Relaxed structures: PtSe2

Biaxial strain was applied to PtSe2 in the (0001) plane. Positive strain is tensile. The atoms and the rest of the lattice relaxed, so that the only stress is the imposed one.

PtSe2 (P-3m1), -2% biaxial strain in the (0001) plane, relaxed in PBE+D3(BJ) (VASP):
{"group": "P-3m1", "cell": {"a": 3.696, "c": 4.961}, "sites": [["Pt", "1a", 0, 0, 0], ["Se", "2d", "1/3", "2/3", 0.2668]]}

PtSe2 (P-3m1), -1% biaxial strain in the (0001) plane, relaxed in PBE+D3(BJ) (VASP):
{"group": "P-3m1", "cell": {"a": 3.734, "c": 4.887}, "sites": [["Pt", "1a", 0, 0, 0], ["Se", "2d", "1/3", "2/3", 0.2664]]}

PtSe2 (P-3m1), +1% biaxial strain in the (0001) plane, relaxed in PBE+D3(BJ) (VASP):
{"group": "P-3m1", "cell": {"a": 3.809, "c": 4.753}, "sites": [["Pt", "1a", 0, 0, 0], ["Se", "2d", "1/3", "2/3", 0.265]]}

PtSe2 (P-3m1), +2% biaxial strain in the (0001) plane, relaxed in PBE+D3(BJ) (VASP):
{"group": "P-3m1", "cell": {"a": 3.847, "c": 4.693}, "sites": [["Pt", "1a", 0, 0, 0], ["Se", "2d", "1/3", "2/3", 0.2641]]}

PtSe2 (P-3m1), +2% biaxial strain in the (0001) plane, other dimensions held, relaxed in PBE+D3(BJ) (VASP):
{"group": "P-3m1", "cell": {"a": 3.847, "c": 4.818}, "sites": [["Pt", "1a", 0, 0, 0], ["Se", "2d", "1/3", "2/3", 0.2591]]}
